Computed properties of BaSrTlInI6 (R3)

This crystal was built from BaSrTl2I6 (R3) by replacing 50% of the Tl by In in an ordered pattern.

How was it computed?
VASP relaxed the cell in r2SCAN, with PBE PAW potentials (Sr_sv, In_d, I, Ba_sv_GW, Tl_d), a 520 eV cutoff, Gaussian smearing of 0.02 eV. That geometry also served for the hybrid HSE06 (VASP). A copy was also relaxed with PBEsol (VASP).

Computing times, on virtual CPUs of a shared Intel Xeon server
Method | k-points | One run
r2SCAN (VASP) | 3×3×3 | not given
r2SCAN (GPAW) | 3×3×3 | 11 min on 2 CPUs
PBEsol (VASP) | 3×3×3 | not given
MS2 (GPAW) | 3×3×3 | 26 min on 4 CPUs
M08-SO (VASP) | 2×2×2 | not given
HSE06 (VASP) | 2×2×2 | not given
One run is the wall time to compute the 10-atom cell from scratch, at fixed geometry with those k-points, plus any analysis of its bands, orbitals and charges, which differs between methods.

Spin-orbit coupling is left out of the properties listed below, though the crystal holds I and Tl. The formation energy's elemental references include the I2 molecule.

Where are the atoms?
The crystal is trigonal (R3). Its primitive cell in fractional coordinates:
a, b, c = 9.093, 9.093, 9.093 Å; α, β, γ = 57.45°, 57.45°, 57.45°
Sr 0.3038 0.3038 0.3038
I 0.5799 0.9303 0.187
I 0.9303 0.187 0.5799
I 0.187 0.5799 0.9303
I 0.4092 0.0978 0.6831
I 0.0978 0.6831 0.4092
I 0.6831 0.4092 0.0978
Ba 0.8003 0.8003 0.8003
In 0.9998 0.9998 0.9998
Tl 0.5043 0.5043 0.5043

What does the calculation predict?
Property | r2SCAN | HSE06 | PBEsol
Band gap (eV) | 3.43 | 3.79 | 2.84
Formation energy (eV/atom) | −1.576 | n/a | −1.396
Volume per atom (Å³) | 50.05 | n/a | 47.24
Bulk modulus (GPa) | 14 | n/a | 15
Harmonic-mean hole mass (m_e) | 1.21 | n/a | 0.98

In r2SCAN the gap is indirect; the valence edge is mainly I p and In s. M08-SO typically makes a semiconductor's gap 1.7 eV too wide. The hybrid M08-SO in the program VASP disagrees on the band gap, giving 5.60 eV.

What is known of its stability?
At 0 K, PBEsol finds no imaginary vibration at the zone centre.